Relaxed structures: GeC

Hydrostatic pressure was applied to GeC. The atoms and the lattice relaxed at each pressure.

GeC (P63/mmc), unstable to distortion according to a learned potential, relaxed in r2SCAN+D3(BJ) (VASP):
{"group": "P6_3/mmc", "cell": {"a": 3.212, "c": 7.244}, "sites": [["C", "2c", "1/3", "2/3", 0.25], ["Ge", "2b", 0, 0, 0.25]]}

GeC (P63/mmc), unstable to distortion according to a learned potential, relaxed in rev-vdW-DF2 (Quantum ESPRESSO):
{"group": "P6_3/mmc", "cell": {"a": 3.231, "c": 7.11}, "sites": [["C", "2c", "1/3", "2/3", 0.25], ["Ge", "2b", 0, 0, 0.25]]}

GeC (P63/mmc), unstable to distortion according to a learned potential, relaxed in LDA (GPAW):
{"group": "P6_3/mmc", "cell": {"a": 3.213, "c": 6.94}, "sites": [["C", "2c", "1/3", "2/3", 0.25], ["Ge", "2b", 0, 0, 0.25]]}

GeC (P63/mmc), at 0.5 GPa, relaxed in r2SCAN+D3(BJ) (VASP):
{"group": "P6_3/mmc", "cell": {"a": 3.209, "c": 7.136}, "sites": [["C", "2c", "1/3", "2/3", 0.25], ["Ge", "2b", 0, 0, 0.25]]}

GeC (P63/mmc), at 0.5 GPa, relaxed in rev-vdW-DF2 (Quantum ESPRESSO):
{"group": "P6_3/mmc", "cell": {"a": 3.228, "c": 7.001}, "sites": [["C", "2c", "1/3", "2/3", 0.25], ["Ge", "2b", 0, 0, 0.25]]}

GeC (P63/mmc), at 0.5 GPa, relaxed in LDA (GPAW):
{"group": "P6_3/mmc", "cell": {"a": 3.211, "c": 6.838}, "sites": [["C", "2c", "1/3", "2/3", 0.25], ["Ge", "2b", 0, 0, 0.25]]}

GeC (P63/mmc), at 1 GPa, relaxed in r2SCAN+D3(BJ) (VASP):
{"group": "P6_3/mmc", "cell": {"a": 3.207, "c": 7.04}, "sites": [["C", "2c", "1/3", "2/3", 0.25], ["Ge", "2b", 0, 0, 0.25]]}

GeC (P63/mmc), at 1 GPa, relaxed in rev-vdW-DF2 (Quantum ESPRESSO):
{"group": "P6_3/mmc", "cell": {"a": 3.226, "c": 6.908}, "sites": [["C", "2c", "1/3", "2/3", 0.25], ["Ge", "2b", 0, 0, 0.25]]}

GeC (P63/mmc), at 1 GPa, relaxed in LDA (GPAW):
{"group": "P6_3/mmc", "cell": {"a": 3.209, "c": 6.752}, "sites": [["C", "2c", "1/3", "2/3", 0.25], ["Ge", "2b", 0, 0, 0.25]]}

GeC (P63/mmc), at 1.5 GPa, relaxed in r2SCAN+D3(BJ) (VASP):
{"group": "P6_3/mmc", "cell": {"a": 3.204, "c": 6.941}, "sites": [["C", "2c", "1/3", "2/3", 0.25], ["Ge", "2b", 0, 0, 0.25]]}

GeC (P63/mmc), at 1.5 GPa, relaxed in rev-vdW-DF2 (Quantum ESPRESSO):
{"group": "P6_3/mmc", "cell": {"a": 3.223, "c": 6.829}, "sites": [["C", "2c", "1/3", "2/3", 0.25], ["Ge", "2b", 0, 0, 0.25]]}

GeC (P63/mmc), at 1.5 GPa, relaxed in LDA (GPAW):
{"group": "P6_3/mmc", "cell": {"a": 3.207, "c": 6.678}, "sites": [["C", "2c", "1/3", "2/3", 0.25], ["Ge", "2b", 0, 0, 0.25]]}

GeC (P63/mmc), at 2 GPa, relaxed in r2SCAN+D3(BJ) (VASP):
{"group": "P6_3/mmc", "cell": {"a": 3.202, "c": 6.87}, "sites": [["C", "2c", "1/3", "2/3", 0.25], ["Ge", "2b", 0, 0, 0.25]]}

GeC (P63/mmc), at 2 GPa, relaxed in rev-vdW-DF2 (Quantum ESPRESSO):
{"group": "P6_3/mmc", "cell": {"a": 3.221, "c": 6.758}, "sites": [["C", "2c", "1/3", "2/3", 0.25], ["Ge", "2b", 0, 0, 0.25]]}

GeC (P63/mmc), at 2 GPa, relaxed in LDA (GPAW):
{"group": "P6_3/mmc", "cell": {"a": 3.205, "c": 6.613}, "sites": [["C", "2c", "1/3", "2/3", 0.25], ["Ge", "2b", 0, 0, 0.25]]}
